Relaxed structures: YZnPO

Shear strain was applied to YZnPO between [1-100] and [11-20]. The strain is the decrease of the right angle between them, in hundredths of a radian. Only the atoms relaxed in the strained cells.

YZnPO (R-3m), relaxed in HSE06 (our DFT code):
{"group": "R-3m", "cell": {"a": 3.883, "c": 30.297}, "sites": [["O", "6c", 0, 0, 0.1944], ["P", "6c", 0, 0, 0.3883], ["Y", "6c", 0, 0, 0.1206], ["Zn", "6c", 0, 0, 0.3036]]}

YZnPO (R-3m), relaxed in r2SCAN+rVV10 (our DFT code):
{"group": "R-3m", "cell": {"a": 3.864, "c": 30.187}, "sites": [["O", "6c", 0, 0, 0.1946], ["P", "6c", 0, 0, 0.3878], ["Y", "6c", 0, 0, 0.1202], ["Zn", "6c", 0, 0, 0.3039]]}

YZnPO (R-3m), relaxed in HISS (our DFT code):
{"group": "R-3m", "cell": {"a": 3.87, "c": 30.258}, "sites": [["O", "6c", 0, 0, 0.1945], ["P", "6c", 0, 0, 0.3879], ["Y", "6c", 0, 0, 0.1205], ["Zn", "6c", 0, 0, 0.3036]]}

YZnPO (R-3m), relaxed in LDA (SIESTA):
{"group": "R-3m", "cell": {"a": 3.821, "c": 29.686}, "sites": [["O", "6c", 0, 0, 0.1949], ["P", "6c", 0, 0, 0.3887], ["Y", "6c", 0, 0, 0.1199], ["Zn", "6c", 0, 0, 0.3047]]}

YZnPO (R-3m), +2.25% shear strain between [1-100] and [11-20], relaxed in HSE06 (our DFT code):
{"group": "P-1", "cell": {"a": 3.845, "b": 3.883, "c": 10.341, "alpha": 79.32, "beta": 79.36, "gamma": 60.97}, "sites": [["O", "2i", 0.1946, 0.1973, 0.4167], ["P", "2i", 0.3883, 0.3865, 0.8353], ["Y", "2i", 0.1206, 0.1207, 0.6381], ["Zn", "2i", 0.3035, 0.3005, 0.0891]]}

YZnPO (R-3m), +2.25% shear strain between [1-100] and [11-20], relaxed in PBEsol (our DFT code):
{"group": "P-1", "cell": {"a": 3.81, "b": 3.848, "c": 10.234, "alpha": 79.31, "beta": 79.34, "gamma": 60.97}, "sites": [["O", "2i", 0.1949, 0.198, 0.4158], ["P", "2i", 0.3883, 0.3872, 0.8354], ["Y", "2i", 0.1201, 0.1204, 0.6395], ["Zn", "2i", 0.304, 0.3004, 0.0876]]}

YZnPO (R-3m), +2.25% shear strain between [1-100] and [11-20], relaxed in r2SCAN (our DFT code):
{"group": "P-1", "cell": {"a": 3.838, "b": 3.876, "c": 10.339, "alpha": 79.34, "beta": 79.38, "gamma": 60.97}, "sites": [["O", "2i", 0.1947, 0.1976, 0.4164], ["P", "2i", 0.3878, 0.3862, 0.8368], ["Y", "2i", 0.1203, 0.1205, 0.6391], ["Zn", "2i", 0.3037, 0.3007, 0.0887]]}

YZnPO (R-3m), +2.25% shear strain between [1-100] and [11-20], relaxed in r2SCAN+rVV10 (our DFT code):
{"group": "P-1", "cell": {"a": 3.826, "b": 3.864, "c": 10.302, "alpha": 79.33, "beta": 79.37, "gamma": 60.97}, "sites": [["O", "2i", 0.1948, 0.1978, 0.4161], ["P", "2i", 0.3879, 0.3865, 0.8366], ["Y", "2i", 0.1202, 0.1205, 0.6394], ["Zn", "2i", 0.3038, 0.3005, 0.0882]]}

YZnPO (R-3m), +2.25% shear strain between [1-100] and [11-20], relaxed in HISS (our DFT code):
{"group": "P-1", "cell": {"a": 3.832, "b": 3.87, "c": 10.326, "alpha": 79.34, "beta": 79.38, "gamma": 60.97}, "sites": [["O", "2i", 0.1946, 0.1974, 0.4166], ["P", "2i", 0.3879, 0.3862, 0.8364], ["Y", "2i", 0.1205, 0.1208, 0.6385], ["Zn", "2i", 0.3035, 0.3006, 0.0892]]}

YZnPO (R-3m), +2.25% shear strain between [1-100] and [11-20], relaxed in LDA (SIESTA):
{"group": "P-1", "cell": {"a": 3.784, "b": 3.822, "c": 10.134, "alpha": 79.27, "beta": 79.31, "gamma": 60.97}, "sites": [["O", "2i", 0.1951, 0.1982, 0.4153], ["P", "2i", 0.3888, 0.3883, 0.8338], ["Y", "2i", 0.1197, 0.1203, 0.6403], ["Zn", "2i", 0.3046, 0.3005, 0.0858]]}

YZnPO (R-3m), +4.5% shear strain between [1-100] and [11-20], relaxed in HSE06 (our DFT code):
{"group": "P-1", "cell": {"a": 3.807, "b": 3.884, "c": 10.336, "alpha": 79.46, "beta": 79.53, "gamma": 61.95}, "sites": [["O", "2i", 0.1949, 0.2001, 0.4167], ["P", "2i", 0.3886, 0.3848, 0.8353], ["Y", "2i", 0.1206, 0.1208, 0.638], ["Zn", "2i", 0.3032, 0.2976, 0.089]]}

YZnPO (R-3m), +4.5% shear strain between [1-100] and [11-20], relaxed in PBEsol (our DFT code):
{"group": "P-1", "cell": {"a": 3.773, "b": 3.848, "c": 10.229, "alpha": 79.44, "beta": 79.52, "gamma": 61.95}, "sites": [["O", "2i", 0.1952, 0.2011, 0.4158], ["P", "2i", 0.3885, 0.3861, 0.8355], ["Y", "2i", 0.1201, 0.1206, 0.6395], ["Zn", "2i", 0.3036, 0.2968, 0.0875]]}

YZnPO (R-3m), +4.5% shear strain between [1-100] and [11-20], relaxed in r2SCAN (our DFT code):
{"group": "P-1", "cell": {"a": 3.8, "b": 3.876, "c": 10.334, "alpha": 79.47, "beta": 79.55, "gamma": 61.95}, "sites": [["O", "2i", 0.1951, 0.2006, 0.4164], ["P", "2i", 0.388, 0.3845, 0.8369], ["Y", "2i", 0.1202, 0.1208, 0.6391], ["Zn", "2i", 0.3033, 0.2977, 0.0886]]}

YZnPO (R-3m), +4.5% shear strain between [1-100] and [11-20], relaxed in r2SCAN+rVV10 (our DFT code):
{"group": "P-1", "cell": {"a": 3.789, "b": 3.865, "c": 10.297, "alpha": 79.47, "beta": 79.54, "gamma": 61.95}, "sites": [["O", "2i", 0.1951, 0.2009, 0.4161], ["P", "2i", 0.3881, 0.3851, 0.8366], ["Y", "2i", 0.1201, 0.1208, 0.6394], ["Zn", "2i", 0.3035, 0.2973, 0.0881]]}

YZnPO (R-3m), +4.5% shear strain between [1-100] and [11-20], relaxed in HISS (our DFT code):
{"group": "P-1", "cell": {"a": 3.795, "b": 3.871, "c": 10.321, "alpha": 79.48, "beta": 79.55, "gamma": 61.95}, "sites": [["O", "2i", 0.195, 0.2001, 0.4166], ["P", "2i", 0.3882, 0.3844, 0.8365], ["Y", "2i", 0.1204, 0.1212, 0.6385], ["Zn", "2i", 0.3032, 0.2977, 0.089]]}

YZnPO (R-3m), +4.5% shear strain between [1-100] and [11-20], relaxed in LDA (SIESTA):
{"group": "P-1", "cell": {"a": 3.747, "b": 3.822, "c": 10.129, "alpha": 79.41, "beta": 79.49, "gamma": 61.95}, "sites": [["O", "2i", 0.1954, 0.2014, 0.4154], ["P", "2i", 0.3891, 0.3879, 0.8339], ["Y", "2i", 0.1198, 0.1207, 0.6401], ["Zn", "2i", 0.3041, 0.2962, 0.0857]]}

YZnPO (R-3m), +6.75% shear strain between [1-100] and [11-20], relaxed in HSE06 (our DFT code):
{"group": "P-1", "cell": {"a": 3.77, "b": 3.885, "c": 10.331, "alpha": 79.59, "beta": 79.71, "gamma": 62.93}, "sites": [["O", "2i", 0.1956, 0.2027, 0.4168], ["P", "2i", 0.3889, 0.3829, 0.8355], ["Y", "2i", 0.1206, 0.121, 0.638], ["Zn", "2i", 0.3026, 0.2947, 0.0888]]}

YZnPO (R-3m), +6.75% shear strain between [1-100] and [11-20], relaxed in PBEsol (our DFT code):
{"group": "P-1", "cell": {"a": 3.736, "b": 3.85, "c": 10.224, "alpha": 79.58, "beta": 79.69, "gamma": 62.93}, "sites": [["O", "2i", 0.1959, 0.204, 0.4158], ["P", "2i", 0.389, 0.3849, 0.8356], ["Y", "2i", 0.1201, 0.121, 0.6394], ["Zn", "2i", 0.3031, 0.2934, 0.0872]]}

YZnPO (R-3m), +6.75% shear strain between [1-100] and [11-20], relaxed in r2SCAN (our DFT code):
{"group": "P-1", "cell": {"a": 3.763, "b": 3.878, "c": 10.329, "alpha": 79.61, "beta": 79.73, "gamma": 62.93}, "sites": [["O", "2i", 0.1957, 0.2034, 0.4164], ["P", "2i", 0.3884, 0.3828, 0.837], ["Y", "2i", 0.1201, 0.1211, 0.639], ["Zn", "2i", 0.3028, 0.2949, 0.0883]]}

YZnPO (R-3m), +6.75% shear strain between [1-100] and [11-20], relaxed in r2SCAN+rVV10 (our DFT code):
{"group": "P-1", "cell": {"a": 3.751, "b": 3.866, "c": 10.293, "alpha": 79.6, "beta": 79.72, "gamma": 62.93}, "sites": [["O", "2i", 0.1958, 0.2038, 0.4162], ["P", "2i", 0.3885, 0.3837, 0.8367], ["Y", "2i", 0.12, 0.1212, 0.6394], ["Zn", "2i", 0.303, 0.2941, 0.0879]]}

YZnPO (R-3m), +6.75% shear strain between [1-100] and [11-20], relaxed in HISS (our DFT code):
{"group": "P-1", "cell": {"a": 3.757, "b": 3.872, "c": 10.317, "alpha": 79.61, "beta": 79.73, "gamma": 62.93}, "sites": [["O", "2i", 0.1956, 0.2028, 0.4167], ["P", "2i", 0.3885, 0.3825, 0.8366], ["Y", "2i", 0.1203, 0.1216, 0.6384], ["Zn", "2i", 0.3026, 0.295, 0.0888]]}

YZnPO (R-3m), +6.75% shear strain between [1-100] and [11-20], relaxed in LDA (SIESTA):
{"group": "P-1", "cell": {"a": 3.71, "b": 3.823, "c": 10.124, "alpha": 79.54, "beta": 79.66, "gamma": 62.93}, "sites": [["O", "2i", 0.196, 0.2047, 0.4154], ["P", "2i", 0.3898, 0.3871, 0.834], ["Y", "2i", 0.1199, 0.1207, 0.6401], ["Zn", "2i", 0.3032, 0.2925, 0.0854]]}
